Relaxed structures: Co2RuO4

In Co2RuO4, every Ru atom was replaced by Sn, Ta or Pt. Each began in the structure of Co2RuO4, and the atoms and the lattice relaxed within its symmetry.

Co2SnO4 (Imma), spin-polarized, not the ground state, relaxed in PBE:
{"group": "Imma", "cell": {"a": 6.016, "b": 6.282, "c": 8.793}, "sites": [["Co", "4c", 0.25, 0.25, 0.25], ["Co", "4e", 0, 0.25, 0.6387], ["O", "8h", 0, 0.0169, 0.2359], ["O", "8i", 0.236, 0.25, 0.0022], ["Sn", "4a", 0, 0, 0]]}

Co2SnO4 (Imma), held on the lattice of Co2RuO4, spin-polarized, relaxed in PBE:
{"group": "Imma", "cell": {"a": 5.557, "b": 5.957, "c": 8.626}, "sites": [["Co", "4b", 0, 0, 0.5], ["Co", "4e", 0, 0.25, 0.8771], ["O", "8h", 0, 0.0004, 0.2602], ["O", "8i", 0.24, 0.25, 0.4847], ["Sn", "4c", 0.25, 0.25, 0.25]]}
